Relaxed structures: Pt6GaGe

Biaxial strain was applied to Pt6GaGe in the (001) plane. Positive strain is tensile. Indices refer to the conventional cell of the ordered crystal (I-42m). The atoms and the rest of the lattice relaxed, so that the only stress is the imposed one.

Pt6GaGe (I-42m), relaxed in r2SCAN (our DFT code):
{"group": "I-42m", "cell": {"a": 5.515, "c": 7.952}, "sites": [["Ga", "2a", 0, 0, 0], ["Ge", "2b", 0, 0, 0.5], ["Pt", "4c", 0, 0.5, 0], ["Pt", "8i", 0.1982, 0.1982, 0.7456]]}

Pt6GaGe (I-42m), relaxed in HSE06 (our DFT code):
{"group": "I-42m", "cell": {"a": 5.507, "c": 7.91}, "sites": [["Ga", "2a", 0, 0, 0], ["Ge", "2b", 0, 0, 0.5], ["Pt", "4c", 0, 0.5, 0], ["Pt", "8i", 0.2005, 0.2005, 0.745]]}

Pt6GaGe (I-42m), -1.6% biaxial strain in the (001) plane, relaxed in r2SCAN (our DFT code):
{"group": "I-42m", "cell": {"a": 5.427, "c": 8.121}, "sites": [["Ga", "2a", 0, 0, 0], ["Ge", "2b", 0, 0, 0.5], ["Pt", "4c", 0, 0.5, 0], ["Pt", "8i", 0.1948, 0.1948, 0.7457]]}

Pt6GaGe (I-42m), -1.6% biaxial strain in the (001) plane, relaxed in PBEsol (VASP):
{"group": "I-42m", "cell": {"a": 5.397, "c": 8.082}, "sites": [["Ga", "2a", 0, 0, 0], ["Ge", "2b", 0, 0, 0.5], ["Pt", "4c", 0, 0.5, 0], ["Pt", "8i", 0.1991, 0.1991, 0.7462]]}

Pt6GaGe (I-42m), -1.6% biaxial strain in the (001) plane, relaxed in HSE06 (our DFT code):
{"group": "I-42m", "cell": {"a": 5.419, "c": 8.082}, "sites": [["Ga", "2a", 0, 0, 0], ["Ge", "2b", 0, 0, 0.5], ["Pt", "4c", 0, 0.5, 0], ["Pt", "8i", 0.1972, 0.1972, 0.7452]]}

Pt6GaGe (I-42m), -0.8% biaxial strain in the (001) plane, relaxed in r2SCAN (our DFT code):
{"group": "I-42m", "cell": {"a": 5.471, "c": 8.036}, "sites": [["Ga", "2a", 0, 0, 0], ["Ge", "2b", 0, 0, 0.5], ["Pt", "4c", 0, 0.5, 0], ["Pt", "8i", 0.1965, 0.1965, 0.7456]]}

Pt6GaGe (I-42m), -0.8% biaxial strain in the (001) plane, relaxed in PBEsol (VASP):
{"group": "I-42m", "cell": {"a": 5.441, "c": 7.994}, "sites": [["Ga", "2a", 0, 0, 0], ["Ge", "2b", 0, 0, 0.5], ["Pt", "4c", 0, 0.5, 0], ["Pt", "8i", 0.2014, 0.2014, 0.7462]]}

Pt6GaGe (I-42m), -0.8% biaxial strain in the (001) plane, relaxed in HSE06 (our DFT code):
{"group": "I-42m", "cell": {"a": 5.463, "c": 7.994}, "sites": [["Ga", "2a", 0, 0, 0], ["Ge", "2b", 0, 0, 0.5], ["Pt", "4c", 0, 0.5, 0], ["Pt", "8i", 0.1989, 0.1989, 0.7451]]}

Pt6GaGe (I-42m), +0.8% biaxial strain in the (001) plane, relaxed in r2SCAN (our DFT code):
{"group": "I-42m", "cell": {"a": 5.559, "c": 7.869}, "sites": [["Ga", "2a", 0, 0, 0], ["Ge", "2b", 0, 0, 0.5], ["Pt", "4c", 0, 0.5, 0], ["Pt", "8i", 0.1998, 0.1998, 0.7454]]}

Pt6GaGe (I-42m), +0.8% biaxial strain in the (001) plane, relaxed in PBEsol (VASP):
{"group": "I-42m", "cell": {"a": 5.529, "c": 7.827}, "sites": [["Ga", "2a", 0, 0, 0], ["Ge", "2b", 0, 0, 0.5], ["Pt", "4c", 0, 0.5, 0], ["Pt", "8i", 0.205, 0.205, 0.746]]}

Pt6GaGe (I-42m), +0.8% biaxial strain in the (001) plane, relaxed in HSE06 (our DFT code):
{"group": "I-42m", "cell": {"a": 5.551, "c": 7.829}, "sites": [["Ga", "2a", 0, 0, 0], ["Ge", "2b", 0, 0, 0.5], ["Pt", "4c", 0, 0.5, 0], ["Pt", "8i", 0.2019, 0.2019, 0.7449]]}

Pt6GaGe (I-42m), +1.6% biaxial strain in the (001) plane, relaxed in r2SCAN (our DFT code):
{"group": "I-42m", "cell": {"a": 5.603, "c": 7.788}, "sites": [["Ga", "2a", 0, 0, 0], ["Ge", "2b", 0, 0, 0.5], ["Pt", "4c", 0, 0.5, 0], ["Pt", "8i", 0.2012, 0.2012, 0.7453]]}

Pt6GaGe (I-42m), +1.6% biaxial strain in the (001) plane, relaxed in PBEsol (VASP):
{"group": "I-42m", "cell": {"a": 5.572, "c": 7.746}, "sites": [["Ga", "2a", 0, 0, 0], ["Ge", "2b", 0, 0, 0.5], ["Pt", "4c", 0, 0.5, 0], ["Pt", "8i", 0.2064, 0.2064, 0.7458]]}

Pt6GaGe (I-42m), +1.6% biaxial strain in the (001) plane, relaxed in HSE06 (our DFT code):
{"group": "I-42m", "cell": {"a": 5.595, "c": 7.751}, "sites": [["Ga", "2a", 0, 0, 0], ["Ge", "2b", 0, 0, 0.5], ["Pt", "4c", 0, 0.5, 0], ["Pt", "8i", 0.2033, 0.2033, 0.7448]]}

Pt6GaGe (I-42m), +1.6% biaxial strain in the (001) plane, other dimensions held, relaxed in r2SCAN (our DFT code):
{"group": "I-42m", "cell": {"a": 5.603, "c": 7.952}, "sites": [["Ga", "2a", 0, 0, 0], ["Ge", "2b", 0, 0, 0.5], ["Pt", "4c", 0, 0.5, 0], ["Pt", "8i", 0.1974, 0.1974, 0.7451]]}

Pt6GaGe (I-42m), +1.6% biaxial strain in the (001) plane, other dimensions held, relaxed in PBEsol (VASP):
{"group": "I-42m", "cell": {"a": 5.572, "c": 7.909}, "sites": [["Ga", "2a", 0, 0, 0], ["Ge", "2b", 0, 0, 0.5], ["Pt", "4c", 0, 0.5, 0], ["Pt", "8i", 0.2031, 0.2031, 0.7457]]}

Pt6GaGe (I-42m), +1.6% biaxial strain in the (001) plane, other dimensions held, relaxed in HSE06 (our DFT code):
{"group": "I-42m", "cell": {"a": 5.595, "c": 7.91}, "sites": [["Ga", "2a", 0, 0, 0], ["Ge", "2b", 0, 0, 0.5], ["Pt", "4c", 0, 0.5, 0], ["Pt", "8i", 0.1998, 0.1998, 0.7445]]}
